Relaxed structures: SnGeO4

One point defect at a time was put into SnGeO4: O vacancy (next to 1 Ge and 2 Sn); Sn vacancy; F interstitial. The perfect cell has 24 atoms. Its lattice was held, and the atoms relaxed.

A neutral Sn vacancy in SnGeO4 (Cmmm), 24-atom cell, spin-polarized, relaxed in PBEsol (VASP):
{"group": "Immm", "cell": {"a": 6.451, "b": 6.562, "c": 12.24}, "sites": [["Ge", "4j", 0, 0.5, 0.1299], ["Ge", "4j", 0, 0.5, 0.3762], ["O", "4g", 0, 0.3338, 0], ["O", "4h", 0, 0.3147, 0.5], ["O", "8l", 0, 0.3145, 0.2474], ["O", "8m", 0.2055, 0, 0.3713], ["O", "8m", 0.2207, 0, 0.1208], ["Sn", "2c", 0, 0, 0.5], ["Sn", "4i", 0, 0, 0.2364]]}

A neutral F interstitial in SnGeO4 (Cmmm), 24-atom cell, spin-polarized, relaxed in PBEsol (VASP):
25
Lattice="0 0 -6.4505 0 6.5621 0 6.1202 -3.281 3.2253" pbc="T T T"
O 0.651 1.854 -5.882
O 1.534 -0.168 -5.098
O 1.545 3.549 -4.496
Ge 4.373 0.203 -3.287
O 2.942 -1.066 -3.159
Ge 1.427 0.048 -3.235
O 6.053 1.114 -3.208
O 2.894 1.333 -3.2
Sn 6.081 3.205 -3.201
Sn 3.024 3.437 -3.154
O 4.579 3.366 -1.872
O 1.451 3.347 -1.835
O 4.548 0.029 -1.41
O 1.435 -0.002 -1.347
Sn 2.996 0.104 -0.074
O 3.084 2.173 -0.09
O 6.059 -2.009 0.041
Sn 6.064 0.07 -0.018
O 6.063 2.151 -0.027
Ge 4.568 3.321 0.044
Ge 1.596 3.353 0.048
O 3.085 4.565 0.023
O 4.47 0.352 1.253
O 4.518 3.083 1.919
F 5.234 -1.32 2.562
